Crystal record: DyFe12C6 (R-3m)

The starting structure is that of GdCo12B6 (R-3m), with Gd replaced by Dy, Co replaced by Fe, and B replaced by C.

VASP relaxed the atoms and the lattice in PBE, with PBE PAW potentials (C, Fe_pv, Dy_3), a 520 eV cutoff, Gaussian smearing of 0.1 eV and 5×5×5 k-points along the computed cell's own vectors. The spins are collinear and spin–orbit coupling is left out, so no moment has an orbital part. An atom's moment is the part within a sphere round it, so the atoms' moments needn't add up to the cell's. In a test, a search of spin orders like the one below ended with antiparallel spins for three in four known antiferromagnets, and with parallel ones for seven in eight ferromagnets.

Computing times, on virtual CPUs of a shared Intel Xeon server
Method | k-points | Work | Runs | Total CPU time
PBE (VASP) | 5×5×5 | 1 cell of 19 atoms, relaxed | 5 | 4.6 h
A total includes any relaxation, mostly from another method's geometry, and further runs for band edges, spin states, other properties or references, whose cells and meshes can differ.

The 4f electrons of Dy are frozen in the core, as in Dy³⁺, so no computed moment includes theirs. By Hund's rules the free ion has 10 μB, from spin and orbit together, and a crystal's field can lower that. The PBE formation energy is against the pure elements, each relaxed by the same method, and has no fitted corrections. In a test on known compounds, such values lay typically 0.05 eV per atom from measured enthalpies, and over 0.18 in one case of ten. It doesn't show whether the crystal is stable against other compounds.

The crystal is trigonal, R-3m (No. 166, hexagonal axes), with a = 9.137 Å, c = 7.416 Å. These and the sites are of the conventional cell, and the computed one has 19 atoms.

Element | Site | Position | Spin moment in PBE, without the 4f electrons of Dy (μB)
C | 18h | 0.1872, 0.3744, 0.0433 | 0.00
Fe | 18g | 0, 0.3650, 1/2 | 0.00
Fe | 18h | 0.0900, 0.1800, 0.3673 | 0.00
Dy | 3a | 0, 0, 0 | 0.00

Property | Method and value
Net spin moment of the 19-atom cell, without the 4f electrons of Dy | PBE gives 0.00 μB
Formation energy | PBE gives 0.007 eV/atom
Volume | PBE gives 9.41 Å³ per atom

In PBE the state given has no atom with a moment of 0.1 μB or more, and no gap or one of under 0.1 eV. Its spins started with sizes of 3 μB on Fe. The crystal was first relaxed from a start with parallel spins, and two other patterns of signs were then tried at that geometry. The first state is the one given. The nearest other had antiparallel spins that cancel, and lay within 1 meV per atom of Fe of it, above or below. So small a difference leaves the true order open. The relaxation kept the symmetry of the atoms and their starting spins. Any distortions of under 0.02 Å were then averaged out.